Crystal record: HfRuSi (F-43m)

HfRuSi was modelled from VCoSi (F-43m; itself made from CoSi2 by substitution) by replacing Co by Ru, then replacing V by Hf.

How was it computed?
We optimised the atoms and lattice with plane-wave PBEsol in VASP, keeping the symmetry. For comparison we relaxed it with the machine-learned potential SevenNet-l3i5.

Computing times, on virtual CPUs of a shared server
Method | k-points | One run
PBEsol (VASP) | 12×12×12 | 39 s on 1 CPU
r2SCAN (VASP) | 12×12×12 | 2.7 min on 1 CPU
SevenNet-l3i5 | n/a | under 1 s on 1 CPU
One run is the wall time to compute the 3-atom cell from scratch, at fixed geometry with those k-points, plus any analysis of its bands, orbitals and charges, which differs between methods.

A machine-learned potential finds that this structure, once disturbed, distorts and gains at least 129 meV per atom. The density of states is a broadened average over interpolated bands, and can be 20% or more from the value at the Fermi level itself. The Fermi velocity is from interpolated bands, which at times puts it 10 to 20% too low.

What does the calculation predict?
Formation energy (eV/atom): PBEsol gives −0.422, SevenNet-l3i5 gives −0.461
Volume per atom (Å³): PBEsol gives 17.75, SevenNet-l3i5 gives 18.24
Bulk modulus (GPa): SevenNet-l3i5 gives 112
Density of states at E_F (states/eV per atom): PBEsol gives 1.27
Highest phonon at Γ (cm⁻¹): PBEsol gives 237, SevenNet-l3i5 gives 253
Mean Fermi velocity (10⁵ m/s): PBEsol gives 3.1

It has no band gap in PBEsol, and the states at the Fermi level are mainly Hf d and Ru d.

What is known of its stability?
At 0 K, PBEsol finds no imaginary vibration at the zone centre, though SevenNet-l3i5 finds it unstable, with imaginary vibration in a supercell of 24 atoms (down to 59i cm⁻¹).

Where are the atoms?
The crystal is cubic (F-43m). Its primitive cell in extended XYZ format, in Å:
3
Lattice="0 2.9862 2.9862 2.9862 0 2.9862 2.9862 2.9862 0" pbc="T T T"
Si 4.479 4.479 4.479
Hf 1.493 1.493 1.493
Ru 0 0 0